Relaxed structures: Ba2YCu3O8

Biaxial strain was applied to Ba2YCu3O8 in the (100) plane. Positive strain is tensile. Indices refer to the conventional cell of the ordered crystal (P4/mmm). The atoms and the rest of the lattice relaxed, so that the only stress is the imposed one.

Ba2YCu3O8 (P4/mmm), -0.75% biaxial strain in the (100) plane, relaxed in r2SCAN (VASP):
{"group": "Pmmm", "cell": {"a": 3.857, "b": 3.914, "c": 11.343}, "sites": [["Ba", "2t", 0.5, 0.5, 0.1704], ["Cu", "1a", 0, 0, 0], ["Cu", "2q", 0, 0, 0.3468], ["O", "1b", 0.5, 0, 0], ["O", "1e", 0, 0.5, 0], ["O", "2q", 0, 0, 0.1717], ["O", "2r", 0, 0.5, 0.3764], ["O", "2s", 0.5, 0, 0.3783], ["Y", "1h", 0.5, 0.5, 0.5]]}

Ba2YCu3O8 (P4/mmm), -0.75% biaxial strain in the (100) plane, relaxed in PBEsol (VASP):
{"group": "Pmmm", "cell": {"a": 3.836, "b": 3.893, "c": 11.261}, "sites": [["Ba", "2t", 0.5, 0.5, 0.1701], ["Cu", "1a", 0, 0, 0], ["Cu", "2q", 0, 0, 0.3467], ["O", "1b", 0.5, 0, 0], ["O", "1e", 0, 0.5, 0], ["O", "2q", 0, 0, 0.1724], ["O", "2r", 0, 0.5, 0.3766], ["O", "2s", 0.5, 0, 0.3786], ["Y", "1h", 0.5, 0.5, 0.5]]}

Ba2YCu3O8 (P4/mmm), +0.75% biaxial strain in the (100) plane, relaxed in r2SCAN (VASP):
{"group": "Pmmm", "cell": {"a": 3.859, "b": 3.915, "c": 11.515}, "sites": [["Ba", "2t", 0.5, 0.5, 0.1694], ["Cu", "1a", 0, 0, 0], ["Cu", "2q", 0, 0, 0.3461], ["O", "1b", 0.5, 0, 0], ["O", "1e", 0, 0.5, 0], ["O", "2q", 0, 0, 0.1712], ["O", "2r", 0, 0.5, 0.3772], ["O", "2s", 0.5, 0, 0.3791], ["Y", "1h", 0.5, 0.5, 0.5]]}

Ba2YCu3O8 (P4/mmm), +0.75% biaxial strain in the (100) plane, relaxed in PBEsol (VASP):
{"group": "Pmmm", "cell": {"a": 3.839, "b": 3.894, "c": 11.431}, "sites": [["Ba", "2t", 0.5, 0.5, 0.169], ["Cu", "1a", 0, 0, 0], ["Cu", "2q", 0, 0, 0.3456], ["O", "1b", 0.5, 0, 0], ["O", "1e", 0, 0.5, 0], ["O", "2q", 0, 0, 0.172], ["O", "2r", 0, 0.5, 0.3774], ["O", "2s", 0.5, 0, 0.3794], ["Y", "1h", 0.5, 0.5, 0.5]]}

Ba2YCu3O8 (P4/mmm), +1.5% biaxial strain in the (100) plane, relaxed in r2SCAN (VASP):
{"group": "Pmmm", "cell": {"a": 3.833, "b": 3.944, "c": 11.6}, "sites": [["Ba", "2t", 0.5, 0.5, 0.1689], ["Cu", "1a", 0, 0, 0], ["Cu", "2q", 0, 0, 0.3458], ["O", "1b", 0.5, 0, 0], ["O", "1e", 0, 0.5, 0], ["O", "2q", 0, 0, 0.1711], ["O", "2r", 0, 0.5, 0.3768], ["O", "2s", 0.5, 0, 0.3804], ["Y", "1h", 0.5, 0.5, 0.5]]}

Ba2YCu3O8 (P4/mmm), +1.5% biaxial strain in the (100) plane, relaxed in PBEsol (VASP):
{"group": "Pmmm", "cell": {"a": 3.813, "b": 3.923, "c": 11.516}, "sites": [["Ba", "2t", 0.5, 0.5, 0.1685], ["Cu", "1a", 0, 0, 0], ["Cu", "2q", 0, 0, 0.3451], ["O", "1b", 0.5, 0, 0], ["O", "1e", 0, 0.5, 0], ["O", "2q", 0, 0, 0.172], ["O", "2r", 0, 0.5, 0.3769], ["O", "2s", 0.5, 0, 0.3807], ["Y", "1h", 0.5, 0.5, 0.5]]}

Ba2YCu3O8 (P4/mmm), +1.5% biaxial strain in the (100) plane, other dimensions held, relaxed in r2SCAN (VASP):
{"group": "Pmmm", "cell": {"a": 3.886, "b": 3.944, "c": 11.6}, "sites": [["Ba", "2t", 0.5, 0.5, 0.1685], ["Cu", "1a", 0, 0, 0], ["Cu", "2q", 0, 0, 0.3458], ["O", "1b", 0.5, 0, 0], ["O", "1e", 0, 0.5, 0], ["O", "2q", 0, 0, 0.1711], ["O", "2r", 0, 0.5, 0.3777], ["O", "2s", 0.5, 0, 0.3795], ["Y", "1h", 0.5, 0.5, 0.5]]}

Ba2YCu3O8 (P4/mmm), +1.5% biaxial strain in the (100) plane, other dimensions held, relaxed in PBEsol (VASP):
{"group": "Pmmm", "cell": {"a": 3.865, "b": 3.923, "c": 11.516}, "sites": [["Ba", "2t", 0.5, 0.5, 0.168], ["Cu", "1a", 0, 0, 0], ["Cu", "2q", 0, 0, 0.3451], ["O", "1b", 0.5, 0, 0], ["O", "1e", 0, 0.5, 0], ["O", "2q", 0, 0, 0.1719], ["O", "2r", 0, 0.5, 0.3779], ["O", "2s", 0.5, 0, 0.3798], ["Y", "1h", 0.5, 0.5, 0.5]]}
